CdHgBeTe3 (P3m1)

CdHgBeTe3 was built from CdHgZnTe3 (P3m1; itself made from HgTe by substitution) by replacing Zn by Be.

How was it computed?
Structure relaxed by PBE in the program VASP. Also run on that structure: LAK (VASP). Relaxed separately: the machine-learned potential PET-OMat-S and PBEsol (GPAW).

Computing times, on virtual CPUs of a shared server
Method | k-points | One run
PBE (VASP) | 6×6×2 | not given
PBEsol (GPAW) | 6×6×2 | 88 s on 2 CPUs
LAK (VASP) | 6×6×2 | not given
PET-OMat-S | n/a | under 1 s on 1 CPU
One run is the wall time to compute the 6-atom cell from scratch, at fixed geometry with those k-points, plus any analysis of its bands, orbitals and charges, which differs between methods.

Spin-orbit coupling is left out of the properties listed below, though the crystal holds Hg and Te.

Where are the atoms?
The crystal is trigonal (P3m1). Its primitive cell in extended XYZ format, in Å:
6
Lattice="4.4631 0 0 -2.2316 3.8652 0 0 0 11.0535" pbc="T T T"
Be 2.232 1.288 7.353
Cd 0 0 10.876
Te 0 0 8.028
Te 2.232 1.288 4.929
Te 0 2.577 0.957
Hg 0 2.577 3.78

Be has 4 Te at 2.42 to 2.66 Å; Cd has 4 Te at 2.82 to 2.85 Å; Hg has 4 Te at 2.82 Å.

What is known of its stability?
At 0 K, PET-OMat-S finds no imaginary vibration in a supercell of 24 atoms.

What does the calculation predict?
Band gap (eV): PBE gives 0.36, LAK gives 0.80, PBEsol gives 0.52
Formation energy (eV/atom): PBE gives −0.234, PET-OMat-S gives −0.245, PBEsol gives −0.222
Volume per atom (Å³): PBE gives 31.78, PET-OMat-S gives 31.81, PBEsol gives 30.06
Bulk modulus (GPa): PBE gives 39, PET-OMat-S gives 39
Harmonic-mean electron mass (m_e): PBE gives 0.046, LAK gives 0.082, PBEsol gives 0.059
Harmonic-mean hole mass (m_e): PBE gives 0.11, LAK gives 0.19, PBEsol gives 0.14

In PBE the gap is direct; the valence edge is mainly Te p; the conduction edge is mainly Te s and Hg s.